Relaxed structures: NaAgF2

In NaAgF2, every Na atom was replaced by Li or K. Each began in the structure of NaAgF2, and the atoms and the lattice relaxed within its symmetry.

NaAgF2 (P63/mmc), relaxed in r2SCAN (our DFT code):
{"group": "P6_3/mmc", "cell": {"a": 3.234, "c": 11.663}, "sites": [["Ag", "2c", "1/3", "2/3", 0.25], ["F", "4f", "1/3", "2/3", 0.6105], ["Na", "2a", 0, 0, 0]]}

NaAgF2 (P63/mmc), relaxed in r2SCAN+D4 (our DFT code):
{"group": "P6_3/mmc", "cell": {"a": 3.219, "c": 11.641}, "sites": [["Ag", "2c", "1/3", "2/3", 0.25], ["F", "4f", "1/3", "2/3", 0.6103], ["Na", "2a", 0, 0, 0]]}

NaAgF2 (P63/mmc), relaxed in HSE06 (VASP):
{"group": "P6_3/mmc", "cell": {"a": 3.309, "c": 11.626}, "sites": [["Ag", "2c", "1/3", "2/3", 0.25], ["F", "4f", "1/3", "2/3", 0.6117], ["Na", "2a", 0, 0, 0]]}

NaAgF2 (P63/mmc), relaxed in optB88-vdW (CP2K):
{"group": "P6_3/mmc", "cell": {"a": 3.291, "c": 11.757}, "sites": [["Ag", "2c", "1/3", "2/3", 0.25], ["F", "4f", "1/3", "2/3", 0.6099], ["Na", "2a", 0, 0, 0]]}

LiAgF2 (P63/mmc), relaxed in r2SCAN (our DFT code):
{"group": "P6_3/mmc", "cell": {"a": 2.965, "c": 11.45}, "sites": [["Ag", "2c", "1/3", "2/3", 0.25], ["F", "4f", "1/3", "2/3", 0.5955], ["Li", "2a", 0, 0, 0]]}

LiAgF2 (P63/mmc), relaxed in r2SCAN+D4 (our DFT code):
{"group": "P6_3/mmc", "cell": {"a": 2.951, "c": 11.425}, "sites": [["Ag", "2c", "1/3", "2/3", 0.25], ["F", "4f", "1/3", "2/3", 0.5951], ["Li", "2a", 0, 0, 0]]}

LiAgF2 (P63/mmc), relaxed in HSE06 (VASP):
{"group": "P6_3/mmc", "cell": {"a": 3.024, "c": 11.375}, "sites": [["Ag", "2c", "1/3", "2/3", 0.25], ["F", "4f", "1/3", "2/3", 0.5965], ["Li", "2a", 0, 0, 0]]}

KAgF2 (P63/mmc), relaxed in PBEsol (VASP):
{"group": "P6_3/mmc", "cell": {"a": 3.509, "c": 12.14}, "sites": [["Ag", "2c", "1/3", "2/3", 0.25], ["F", "4f", "1/3", "2/3", 0.6305], ["K", "2a", 0, 0, 0]]}

KAgF2 (P63/mmc), relaxed in r2SCAN+D4 (our DFT code):
{"group": "P6_3/mmc", "cell": {"a": 3.507, "c": 12.195}, "sites": [["Ag", "2c", "1/3", "2/3", 0.25], ["F", "4f", "1/3", "2/3", 0.6302], ["K", "2a", 0, 0, 0]]}

KAgF2 (P63/mmc), relaxed in HSE06 (VASP):
{"group": "P6_3/mmc", "cell": {"a": 3.581, "c": 12.334}, "sites": [["Ag", "2c", "1/3", "2/3", 0.25], ["F", "4f", "1/3", "2/3", 0.6299], ["K", "2a", 0, 0, 0]]}

KAgF2 (P63/mmc), relaxed in optB88-vdW (CP2K):
{"group": "P6_3/mmc", "cell": {"a": 3.569, "c": 12.253}, "sites": [["Ag", "2c", "1/3", "2/3", 0.25], ["F", "4f", "1/3", "2/3", 0.629], ["K", "2a", 0, 0, 0]]}
